Relaxed structures: MoIr5

Films of MoIr5 with (010) faces were cut to different thicknesses. Each has the bulk's composition, and bare surfaces. The in-plane lattice was held at the bulk's, and all atoms relaxed.

MoIr5 (C2/m), relaxed in PBEsol:
{"group": "C2/m", "cell": {"a": 8.611, "b": 3.839, "c": 5.431, "beta": 108.52}, "sites": [["Ir", "2c", 0, 0, 0.5], ["Ir", "4i", 0.1617, 0.5, 0.3263], ["Ir", "4i", 0.167, 0.5, 0.8338], ["Mo", "2a", 0, 0, 0]]}

MoIr5 (C2/m), relaxed in r2SCAN+D3(BJ)-ATM:
{"group": "C2/m", "cell": {"a": 8.636, "b": 3.847, "c": 5.445, "beta": 108.52}, "sites": [["Ir", "2c", 0, 0, 0.5], ["Ir", "4i", 0.1612, 0.5, 0.3257], ["Ir", "4i", 0.1671, 0.5, 0.8338], ["Mo", "2a", 0, 0, 0]]}

The (010) surface of MoIr5 (C2/m), 3.8 Å film, relaxed in r2SCAN:
12
Lattice="8.6374 0.0019 0 -1.7093 5.1789 0 0 0 14.9197" pbc="T T F"
Ir 4.319 0.001 6.58
Ir 6.913 0.835 6.626
Ir 0.836 1.7 6.597
Ir 6.092 3.481 6.597
Ir 0.015 4.346 6.626
Mo 3.464 2.59 6.654
Mo 0 0 8.265
Ir 2.628 0.89 8.323
Ir 5.189 1.757 8.294
Ir -0.855 2.589 8.34
Ir 1.74 3.423 8.294
Ir 4.3 4.29 8.323

The (010) surface of MoIr5 (C2/m), 3.8 Å film, relaxed in PBEsol:
12
Lattice="8.5992 0 0 -1.7029 5.1572 0 0 0 14.9197" pbc="T T F"
Ir 4.3 0 6.579
Ir 6.883 0.833 6.624
Ir 0.833 1.693 6.6
Mo 3.448 2.579 6.644
Ir 6.063 3.465 6.6
Ir 0.013 4.325 6.624
Mo 0 0 8.276
Ir 2.615 0.886 8.319
Ir 5.165 1.746 8.295
Ir -0.851 2.579 8.341
Ir 1.732 3.411 8.295
Ir 4.281 4.271 8.319

The (010) surface of MoIr5 (C2/m), 3.8 Å film, relaxed in r2SCAN+D3(BJ)-ATM:
12
Lattice="8.623 0.0016 0 -1.7066 5.1706 0 0 0 14.9197" pbc="T T F"
Ir 4.311 0.001 6.578
Ir 6.901 0.834 6.623
Ir 0.835 1.698 6.597
Ir 6.081 3.474 6.597
Ir 0.015 4.338 6.623
Mo 3.458 2.586 6.652
Mo 0 0 8.268
Ir 2.623 0.888 8.323
Ir 5.18 1.753 8.297
Ir -0.853 2.585 8.342
Ir 1.737 3.419 8.297
Ir 4.293 4.284 8.323

The (010) surface of MoIr5 (C2/m), 5.8 Å film, relaxed in r2SCAN:
18
Lattice="8.6374 0.0019 0 -1.7093 5.1789 0 0 0 16.8394" pbc="T T F"
Mo 3.464 2.59 6.541
Ir 4.319 0.001 6.605
Ir 6.9 0.85 6.586
Ir 0.852 1.696 6.605
Ir 6.077 3.485 6.605
Ir 0.028 4.331 6.586
Mo 0 0 8.42
Ir 2.622 0.931 8.42
Ir 5.149 1.791 8.42
Ir -0.855 2.589 8.42
Ir 1.779 3.39 8.42
Ir 4.306 4.25 8.42
Ir 4.319 0.001 10.234
Ir 0.852 1.696 10.235
Ir 6.077 3.485 10.235
Ir 6.9 0.85 10.253
Mo 3.464 2.59 10.299
Ir 0.028 4.331 10.253

The (010) surface of MoIr5 (C2/m), 5.8 Å film, relaxed in PBEsol:
18
Lattice="8.5992 0 0 -1.7029 5.1572 0 0 0 16.8394" pbc="T T F"
Mo 3.448 2.579 6.542
Ir 4.3 0 6.609
Ir 6.868 0.845 6.59
Ir 0.848 1.69 6.607
Ir 6.048 3.467 6.607
Ir 0.028 4.312 6.59
Mo 0 0 8.42
Ir 2.608 0.922 8.42
Ir 5.126 1.778 8.42
Ir -0.851 2.579 8.42
Ir 1.77 3.379 8.42
Ir 4.288 4.235 8.42
Ir 4.3 0 10.231
Ir 6.868 0.845 10.25
Ir 0.848 1.69 10.232
Ir 6.048 3.467 10.232
Ir 0.028 4.312 10.25
Mo 3.448 2.579 10.297

The (010) surface of MoIr5 (C2/m), 5.8 Å film, relaxed in r2SCAN+D3(BJ)-ATM:
18
Lattice="8.623 0.0016 0 -1.7066 5.1706 0 0 0 16.8394" pbc="T T F"
Mo 3.458 2.586 6.541
Ir 4.311 0.001 6.604
Ir 6.889 0.848 6.585
Ir 0.85 1.694 6.605
Ir 6.066 3.478 6.605
Ir 0.027 4.324 6.585
Mo 0 0 8.42
Ir 2.618 0.928 8.42
Ir 5.141 1.787 8.42
Ir -0.853 2.585 8.42
Ir 1.775 3.386 8.42
Ir 4.299 4.245 8.42
Ir 4.311 0.001 10.235
Ir 0.85 1.694 10.235
Ir 6.066 3.478 10.235
Ir 6.889 0.848 10.254
Mo 3.458 2.586 10.298
Ir 0.027 4.324 10.254

The (010) surface of MoIr5 (C2/m), 7.7 Å film, relaxed in r2SCAN:
24
Lattice="8.6374 0.0019 0 -1.7093 5.1789 0 0 0 18.7591" pbc="T T F"
Ir 4.319 0.001 6.586
Ir 6.93 0.857 6.584
Ir 0.84 1.703 6.589
Mo 3.464 2.59 6.553
Ir 6.088 3.478 6.589
Ir -0.002 4.324 6.584
Mo 0 0 8.344
Ir 5.158 1.758 8.331
Ir 1.77 3.423 8.331
Ir 2.61 0.888 8.376
Ir -0.855 2.589 8.424
Ir 4.318 4.293 8.376
Ir 4.319 0.001 10.335
Ir 6.943 0.834 10.428
Ir 0.854 1.702 10.383
Mo 3.464 2.59 10.415
Ir 6.074 3.479 10.383
Ir -0.015 4.347 10.428
Mo 0 0 12.207
Ir 2.624 0.888 12.17
Ir 5.172 1.735 12.175
Ir -0.855 2.589 12.173
Ir 1.757 3.445 12.175
Ir 4.304 4.293 12.17

The (010) surface of MoIr5 (C2/m), 7.7 Å film, relaxed in PBEsol:
24
Lattice="8.5992 0 0 -1.7029 5.1572 0 0 0 18.7591" pbc="T T F"
Ir 4.3 0 6.595
Ir 6.895 0.851 6.588
Ir 0.84 1.696 6.597
Mo 3.448 2.579 6.561
Ir 6.057 3.461 6.597
Ir 0.002 4.306 6.588
Ir 5.136 1.747 8.345
Ir 1.76 3.41 8.345
Mo 0 0 8.354
Ir 2.597 0.882 8.386
Ir -0.851 2.579 8.424
Ir 4.299 4.275 8.386
Ir 4.3 0 10.335
Ir 6.911 0.831 10.415
Ir 0.851 1.696 10.373
Mo 3.448 2.579 10.405
Ir 6.046 3.461 10.373
Ir -0.015 4.326 10.415
Mo 0 0 12.198
Ir 2.609 0.883 12.162
Ir 5.153 1.727 12.171
Ir -0.851 2.579 12.164
Ir 1.744 3.43 12.171
Ir 4.288 4.275 12.162

The (010) surface of MoIr5 (C2/m), 7.7 Å film, relaxed in r2SCAN+D3(BJ)-ATM:
24
Lattice="8.623 0.0016 0 -1.7066 5.1706 0 0 0 18.7591" pbc="T T F"
Ir 4.311 0.001 6.589
Ir 6.917 0.855 6.585
Ir 0.84 1.701 6.591
Mo 3.458 2.586 6.555
Ir 6.076 3.471 6.591
Ir -0.001 4.317 6.585
Mo 0 0 8.347
Ir 5.15 1.754 8.336
Ir 1.767 3.418 8.336
Ir 2.605 0.886 8.381
Ir -0.853 2.585 8.425
Ir 4.311 4.286 8.381
Ir 4.311 0.001 10.334
Ir 6.931 0.833 10.423
Ir 0.853 1.7 10.378
Mo 3.458 2.586 10.412
Ir 6.063 3.472 10.378
Ir -0.015 4.339 10.423
Mo 0 0 12.204
Ir 2.618 0.885 12.168
Ir 5.164 1.733 12.175
Ir -0.853 2.585 12.171
Ir 1.752 3.44 12.175
Ir 4.298 4.287 12.168
